Computed properties of HfZr2SnSe8 (C2/m)

The starting structure is that of HfSe2 (P-3m1), with 1/2 of the Hf replaced by Zr and 1/4 of the Hf replaced by Sn in one ordered arrangement.

How was it computed?
Structure relaxed by PBE+D3(BJ) in the program GPAW. Relaxed separately: r2SCAN+rVV10 (VASP).

Computing times, on virtual CPUs of a shared server
Method | k-points | One run
PBE+D3(BJ) (GPAW) | 8×8×8 | 29 min on 8 CPUs
r2SCAN+rVV10 (VASP) | 8×8×8 | not given
One run is the wall time to compute the 12-atom cell from scratch, at fixed geometry with those k-points, plus any analysis of its bands, orbitals and charges, which differs between methods.

The density of states is a broadened average over interpolated bands, and can be 20% or more from the value at the Fermi level itself.

Where are the atoms?
The crystal is monoclinic (C2/m). Its primitive cell in POSCAR format:
HfZr2SnSe8
1.0
0 -3.748 0
-6.9037 1.874 0.2025
-0.8936 1.874 -11.4404
Se Zr Sn Hf
8 2 1 1
Direct
0.8723 0.6439 0.1008
0.6344 0.1234 0.1453
0.3656 0.8766 0.8547
0.1277 0.3561 0.8992
0.8643 0.1268 0.6018
0.6287 0.6032 0.6541
0.3713 0.3968 0.3459
0.1357 0.8732 0.3982
0.491 0.2306 0.7514
0.509 0.7694 0.2486
0 0.5 0.5
0 0 0

What does the calculation predict?
Property | Method and value
Band gap (eV) | PBE+D3(BJ) gives 0.00, r2SCAN+rVV10 gives 0.29
Formation energy (eV/atom) | PBE+D3(BJ) gives −1.072, r2SCAN+rVV10 gives −1.260
Volume per atom (Å³) | PBE+D3(BJ) gives 24.72, r2SCAN+rVV10 gives 25.95
Density of states within 0.4 eV of E_F (states/eV per atom) | PBE+D3(BJ) gives 0.17

It has no band gap in PBE+D3(BJ), and the states at the Fermi level are mainly Se p.